Relaxed structures: Ga3B2As4Sb

In Ga3B2As4Sb, every Ga atom was replaced by Al or In. Each began in the structure of Ga3B2As4Sb, and the atoms and the lattice relaxed within its symmetry.

Ga3B2As4Sb (R3m), relaxed in r2SCAN (our DFT code):
{"group": "R3m", "cell": {"a": 3.834, "c": 47.538}, "sites": [["As", "3a", 0, 0, 0.0388], ["As", "3a", 0, 0, 0.2587], ["As", "3a", 0, 0, 0.6486], ["As", "3a", 0, 0, 0.8549], ["B", "3a", 0, 0, 0.6051], ["B", "3a", 0, 0, 0.9952], ["Ga", "3a", 0, 0, 0.2073], ["Ga", "3a", 0, 0, 0.391], ["Ga", "3a", 0, 0, 0.8043], ["Sb", "3a", 0, 0, 0.4461]]}

Ga3B2As4Sb (R3m), relaxed in PBEsol (VASP):
{"group": "R3m", "cell": {"a": 3.806, "c": 47.622}, "sites": [["As", "3a", 0, 0, 0.1447], ["As", "3a", 0, 0, 0.3515], ["As", "3a", 0, 0, 0.7406], ["As", "3a", 0, 0, 0.9619], ["B", "3a", 0, 0, 0.0055], ["B", "3a", 0, 0, 0.3949], ["Ga", "3a", 0, 0, 0.1952], ["Ga", "3a", 0, 0, 0.6095], ["Ga", "3a", 0, 0, 0.7919], ["Sb", "3a", 0, 0, 0.5545]]}

Ga3B2As4Sb (R3m), relaxed in PBEsol+D3(BJ)-ATM (our DFT code):
{"group": "R3m", "cell": {"a": 3.764, "c": 47.292}, "sites": [["As", "3a", 0, 0, 0.1448], ["As", "3a", 0, 0, 0.3515], ["As", "3a", 0, 0, 0.7406], ["As", "3a", 0, 0, 0.962], ["B", "3a", 0, 0, 0.0055], ["B", "3a", 0, 0, 0.3949], ["Ga", "3a", 0, 0, 0.195], ["Ga", "3a", 0, 0, 0.6094], ["Ga", "3a", 0, 0, 0.7917], ["Sb", "3a", 0, 0, 0.5547]]}

Al3B2As4Sb (R3m), relaxed in PBEsol (VASP):
{"group": "R3m", "cell": {"a": 3.799, "c": 48.263}, "sites": [["Al", "3a", 0, 0, 0.2085], ["Al", "3a", 0, 0, 0.3903], ["Al", "3a", 0, 0, 0.8053], ["As", "3a", 0, 0, 0.0376], ["As", "3a", 0, 0, 0.2595], ["As", "3a", 0, 0, 0.6483], ["As", "3a", 0, 0, 0.8554], ["B", "3a", 0, 0, 0.6056], ["B", "3a", 0, 0, 0.9944], ["Sb", "3a", 0, 0, 0.445]]}

Al3B2As4Sb (R3m), relaxed in PBEsol+D3(BJ)-ATM (our DFT code):
{"group": "R3m", "cell": {"a": 3.754, "c": 47.96}, "sites": [["Al", "3a", 0, 0, 0.2086], ["Al", "3a", 0, 0, 0.3905], ["Al", "3a", 0, 0, 0.8054], ["As", "3a", 0, 0, 0.0375], ["As", "3a", 0, 0, 0.2595], ["As", "3a", 0, 0, 0.6483], ["As", "3a", 0, 0, 0.8553], ["B", "3a", 0, 0, 0.6056], ["B", "3a", 0, 0, 0.9944], ["Sb", "3a", 0, 0, 0.4448]]}

In3B2As4Sb (R3m), unstable to distortion according to a learned potential, relaxed in PBEsol (VASP):
{"group": "R3m", "cell": {"a": 3.978, "c": 50.644}, "sites": [["As", "3a", 0, 0, 0.0337], ["As", "3a", 0, 0, 0.2631], ["As", "3a", 0, 0, 0.6481], ["As", "3a", 0, 0, 0.8559], ["B", "3a", 0, 0, 0.6075], ["B", "3a", 0, 0, 0.993], ["In", "3a", 0, 0, 0.2114], ["In", "3a", 0, 0, 0.3886], ["In", "3a", 0, 0, 0.8053], ["Sb", "3a", 0, 0, 0.4435]]}

In3B2As4Sb (R3m), unstable to distortion according to a learned potential, relaxed in PBEsol+D3(BJ)-ATM (our DFT code):
{"group": "R3m", "cell": {"a": 3.923, "c": 50.387}, "sites": [["As", "3a", 0, 0, 0.1441], ["As", "3a", 0, 0, 0.3519], ["As", "3a", 0, 0, 0.7366], ["As", "3a", 0, 0, 0.9666], ["B", "3a", 0, 0, 0.0073], ["B", "3a", 0, 0, 0.3925], ["In", "3a", 0, 0, 0.1945], ["In", "3a", 0, 0, 0.6114], ["In", "3a", 0, 0, 0.7881], ["Sb", "3a", 0, 0, 0.5569]]}

In3B2As4Sb (R3m), held on the lattice of Ga3B2As4Sb, relaxed in r2SCAN (our DFT code):
{"group": "R3m", "cell": {"a": 3.834, "c": 47.54}, "sites": [["As", "3a", 0, 0, 0.1436], ["As", "3a", 0, 0, 0.3518], ["As", "3a", 0, 0, 0.7361], ["As", "3a", 0, 0, 0.9663], ["B", "3a", 0, 0, 0.008], ["B", "3a", 0, 0, 0.3935], ["In", "3a", 0, 0, 0.1944], ["In", "3a", 0, 0, 0.6114], ["In", "3a", 0, 0, 0.7881], ["Sb", "3a", 0, 0, 0.5567]]}

In3B2As4Sb (R3m), held on the lattice of Ga3B2As4Sb, relaxed in PBEsol (VASP):
{"group": "R3m", "cell": {"a": 3.808, "c": 47.592}, "sites": [["As", "3a", 0, 0, 0.1434], ["As", "3a", 0, 0, 0.3519], ["As", "3a", 0, 0, 0.7353], ["As", "3a", 0, 0, 0.967], ["B", "3a", 0, 0, 0.0088], ["B", "3a", 0, 0, 0.3937], ["In", "3a", 0, 0, 0.194], ["In", "3a", 0, 0, 0.6116], ["In", "3a", 0, 0, 0.7871], ["Sb", "3a", 0, 0, 0.5571]]}

In3B2As4Sb (R3m), held on the lattice of Ga3B2As4Sb, relaxed in PBEsol+D3(BJ)-ATM (our DFT code):
{"group": "R3m", "cell": {"a": 3.764, "c": 47.287}, "sites": [["As", "3a", 0, 0, 0.0326], ["As", "3a", 0, 0, 0.265], ["As", "3a", 0, 0, 0.6481], ["As", "3a", 0, 0, 0.8567], ["B", "3a", 0, 0, 0.6062], ["B", "3a", 0, 0, 0.9909], ["In", "3a", 0, 0, 0.2133], ["In", "3a", 0, 0, 0.3884], ["In", "3a", 0, 0, 0.8062], ["Sb", "3a", 0, 0, 0.4426]]}
